Computed properties of CoInSn2 (P-6m2)

CoInSn2 was built from AuInSn2 (P-6m2; itself made from AuSn by substitution) by replacing Au by Co.

VASP relaxed the cell in r2SCAN, with PBE PAW potentials (Co, In_d, Sn_d), a 500 eV cutoff, Gaussian smearing of 0.1 eV. A copy was also relaxed with PBEsol (VASP) and the machine-learned potential MACE-MPA-0.

Computing times, on virtual CPUs of a shared Intel Xeon server
Method | k-points | One run
r2SCAN (VASP) | 10×10×3 | 3.9 min on 4 CPUs
PBEsol (VASP) | 10×10×3 | 2.6 min on 1 CPU
r2SCAN+rVV10 (VASP) | 10×10×3 | 14 min on 1 CPU
MACE-MPA-0 | n/a | under 1 s on 1 CPU
One run is the wall time to compute the 8-atom cell from scratch, at fixed geometry with those k-points, plus any analysis of its bands, orbitals and charges, which differs between methods.

In a related crystal, the density of states at E_F still moved on a denser k-mesh. The properties listed below are for a state with no moment on Co. The density of states is a broadened average over interpolated bands, and can be 20% or more from the value at the Fermi level itself.

Hexagonal, P-6m2 (No. 187), with a = 4.250 Å, c = 11.207 Å
In 2g (0, 0, 0.1523)
Sn 1e (2/3, 1/3, 0), 2h (1/3, 2/3, 0.3216), 1f (2/3, 1/3, 1/2)
Co 2g (0, 0, 0.3910)

At 0 K, MACE-MPA-0 finds no imaginary vibration in a supercell of 32 atoms. In r2SCAN it is unstable against its elements.

Formation energy (eV/atom): r2SCAN gives 0.118, PBEsol gives −0.003, MACE-MPA-0 gives 0.038
Volume per atom (Å³): r2SCAN gives 21.91, PBEsol gives 21.67, MACE-MPA-0 gives 22.36
Bulk modulus (GPa): MACE-MPA-0 gives 60
Density of states at E_F (states/eV per atom): r2SCAN gives 0.67, PBEsol gives 0.74

It has no band gap in r2SCAN, and the states at the Fermi level are mainly Co d.